SrLa5Ag6 (Cmmm)

The starting structure is a calculated one from the Alexandria database (agm006097657).

The geometry is from r2SCAN (our DFT code, 500 eV cutoff) under symmetry constraints. Single-point runs followed with the hybrid HSE06 (our DFT code). Values from PBEsol (our DFT code) and the machine-learned potential MACE-MPA-0 follow a separate relaxation.

Computing times, on virtual CPUs of a shared AMD EPYC server
Method | k-points | One run
r2SCAN (our DFT code) | 7×7×5 | 84 s on 2 CPUs
r2SCAN (VASP) | 7×7×5 | not given
PBEsol (our DFT code) | 7×7×5 | 1.8 min on 1 CPU
r2SCAN+SOC (our DFT code) | 7×7×5 | 83 s on 6 CPUs
HSE06 (our DFT code) | 7×7×5 | 53 s on 16 CPUs
HSE12s (our DFT code) | 7×7×5 | 58 s on 16 CPUs
MACE-MPA-0 | n/a | under 1 s on 1 CPU
One run is the wall time to compute the 12-atom cell from scratch, at fixed geometry with those k-points, plus any analysis of its bands, orbitals and charges, which differs between methods.

HSE06 tends to make a metal's bands too wide and its moments too large, so a GGA is often nearer to measurement. The density of states is a broadened average over interpolated bands, and can be 20% or more from the value at the Fermi level itself.

The crystal is orthorhombic (Cmmm). Its primitive cell in extended XYZ format, in Å:
12
Lattice="2.7026 -8.1285 0 2.7026 8.1285 0 0 0 7.6465" pbc="T T T"
Sr 0 0 0
Ag 2.703 0 2
Ag 2.703 0 5.647
Ag 2.703 -5.341 1.942
Ag 2.703 5.341 5.704
Ag 2.703 5.341 1.942
Ag 2.703 -5.341 5.704
La 0 0 3.823
La 2.703 -2.676 0
La 2.703 2.676 0
La 2.703 -2.693 3.823
La 2.703 2.693 3.823

Formation energy (eV/atom): r2SCAN gives −0.259, PBEsol gives −0.224, MACE-MPA-0 gives −0.274
Volume per atom (Å³): r2SCAN gives 28.00, PBEsol gives 26.69, MACE-MPA-0 gives 28.38
Bulk modulus (GPa): PBEsol gives 54, MACE-MPA-0 gives 44
Density of states within 0.4 eV of E_F (states/eV per atom): r2SCAN gives 0.88, HSE06 gives 0.72, PBEsol gives 0.98
Shear modulus (GPa): PBEsol gives 18, MACE-MPA-0 gives 17
Debye temperature from elasticity (K): PBEsol gives 172, MACE-MPA-0 gives 172
Highest phonon at Γ (cm⁻¹): PBEsol gives 120, MACE-MPA-0 gives 106

It has no band gap in r2SCAN. It has none in HSE06 or HSE12s either.

At 0 K, PBEsol finds no imaginary vibration at the zone centre.